Relaxed structures: BaB2GeO6

In BaB2GeO6, every B atom was replaced by Al or Ga. Each began in the structure of BaB2GeO6, and the atoms and the lattice relaxed within its symmetry.

BaB2GeO6 (R-3), relaxed in r2SCAN (VASP):
{"group": "R-3", "cell": {"a": 4.859, "c": 17.233}, "sites": [["B", "6c", 0, 0, 0.2255], ["Ba", "3a", 0, 0, 0], ["Ge", "3b", 0, 0, 0.5], ["O", "18f", 0.0192, 0.4321, 0.8976]]}

BaB2GeO6 (R-3), relaxed in PBEsol (VASP):
{"group": "R-3", "cell": {"a": 4.849, "c": 17.201}, "sites": [["B", "6c", 0, 0, 0.2254], ["Ba", "3a", 0, 0, 0], ["Ge", "3b", 0, 0, 0.5], ["O", "18f", 0.0196, 0.5936, 0.8978]]}

BaB2GeO6 (R-3), relaxed in SCAN+rVV10 (VASP):
{"group": "R-3", "cell": {"a": 4.852, "c": 17.08}, "sites": [["B", "6c", 0, 0, 0.2259], ["Ba", "3a", 0, 0, 0], ["Ge", "3b", 0, 0, 0.5], ["O", "18f", 0.0193, 0.4326, 0.898]]}

BaGa2GeO6 (R-3), relaxed in PBEsol (VASP):
{"group": "R-3", "cell": {"a": 5.063, "c": 18.626}, "sites": [["Ba", "3a", 0, 0, 0], ["Ga", "6c", 0, 0, 0.1761], ["Ge", "3b", 0, 0, 0.5], ["O", "18f", 0.0078, 0.6831, 0.5553]]}

BaGa2GeO6 (R-3), relaxed in SCAN+rVV10 (VASP):
{"group": "R-3", "cell": {"a": 5.047, "c": 18.707}, "sites": [["Ba", "3a", 0, 0, 0], ["Ga", "6c", 0, 0, 0.1751], ["Ge", "3b", 0, 0, 0.5], ["O", "18f", 0.007, 0.6829, 0.5546]]}

BaGa2GeO6 (R-3), relaxed in HSE06 (VASP):
{"group": "R-3", "cell": {"a": 5.052, "c": 18.718}, "sites": [["Ba", "3a", 0, 0, 0], ["Ga", "6c", 0, 0, 0.176], ["Ge", "3b", 0, 0, 0.5], ["O", "18f", 0.0076, 0.6838, 0.5544]]}
